Trigonal PdFeO2 from first principles

PdFeO2 was built from PdCoO2 (R-3m) by replacing Co by Fe. Under r2SCAN, the cell relaxed in another spin state than its last run found. The relaxed state has a net moment of 2.3 μB per cell, against 4.4, and lies 0.291 eV per cell higher. The last r2SCAN run on this cell left a force of 1.41 eV/Å and a stress of 16.7 GPa, so it isn't at rest in the electronic state that this run found. That state may be a false one, with values that are far off.

Method
Structure relaxed by r2SCAN in the program VASP. Also run on that structure: the hybrid HSE06 (VASP). Relaxed separately: PBEsol (VASP).

Computing times, on virtual CPUs of a shared Intel Xeon server
Method | k-points | One run
r2SCAN (VASP) | 15×15×15 | 4.8 min on 16 CPUs
PBEsol (VASP) | 15×15×15 | 3 min on 2 CPUs
HSE06 (VASP) | 12×12×12 | 2.9 h on 16 CPUs
RPA@r2SCAN (VASP) | n/a | 48 min on 16 CPUs
One run is the wall time to compute the 4-atom cell from scratch, at fixed geometry with those k-points, plus any analysis of its bands, orbitals and charges, which differs between methods. HSE06 (VASP) takes its exact exchange from every second k-point along each axis. The RPA's time for a cell covers about twenty starts of its program, on the primitive cell and several k-meshes, which count as one run.

r2SCAN tends to overstate a metal's moments. The Fermi velocity is from interpolated bands, which at times puts it 10 to 20% too low. HSE06 tends to make a metal's bands too wide and its moments too large, so a GGA is often nearer to measurement. The density of states is a broadened average over interpolated bands, and can be 20% or more from the value at the Fermi level itself. Bulk PdFeO2 was computed with parallel spins. At its relaxed geometry under PBEsol, the lower of two antiparallel starts ends within 15 meV per magnetic atom, so the true order is left open. That test may not hold for r2SCAN, which finds much larger moments. A review of the runs doubts the spin moment per atom, formation energy, volume per atom, density of states and mean Fermi velocity from r2SCAN (VASP), as the cell may not be fully relaxed. A review of the runs doubts the spin moment per atom and formation energy from HSE06 (VASP) and RPA@r2SCAN (VASP), as the result may owe much to the strain of another method's geometry. A review of the runs doubts the spin moment per atom, formation energy, density of states and mean Fermi velocity from HSE06 (VASP), as the run may have ended in a false, metastable or unconverged electronic or spin state.

Properties
Property | r2SCAN | HSE06 | PBEsol
Formation energy (eV/atom) | −1.086 | n/a | n/a
Spin moment per atom (μB) | 1.11 | 0.21 | 0.26
Volume per atom (Å³) | 10.79 | n/a | n/a
Density of states at E_F (states/eV per atom) | 0.53 | 0.07 | 0.94
Mean Fermi velocity (10⁵ m/s) | 3.0 | n/a | 1.7

It has no band gap in r2SCAN, and the states at the Fermi level are mainly Pd d, Fe d and O p. It has none in HSE06 either. The machine-learned potential PET-OMat-S disagrees on the volume per atom, giving 12.04 Å³. PBEsol+DMFT in the program w2dynamics has no result, as it moved more charge than its fixed density allows.

Stability
At 0 K, the machine-learned potential PET-OMat-S finds no imaginary vibration in a supercell of 16 atoms. The RPA's numerical error is about 5 meV per atom in a crystal with a clear gap and 15 in one without (40 in a magnetic metal), or at times three times that, so it doesn't resolve smaller differences. Its formation energies count from magnetic elements whose own energies can be 0.1 to 0.2 eV per atom off. In RPA@r2SCAN (VASP), at the r2SCAN geometry, this crystal's formation energy from the elements is −1.047 eV/atom.

Structure
The crystal is trigonal (R-3m). Its primitive cell in POSCAR format:
PdFeO2
1.0
1.4321 2.4805 0
-1.4321 2.4805 0
0 -1.6536 6.0753
O Fe Pd
2 1 1
Direct
0.3896 0.3896 0.1687
0.6104 0.6104 0.8313
0 0 0
0.5 0.5 0.5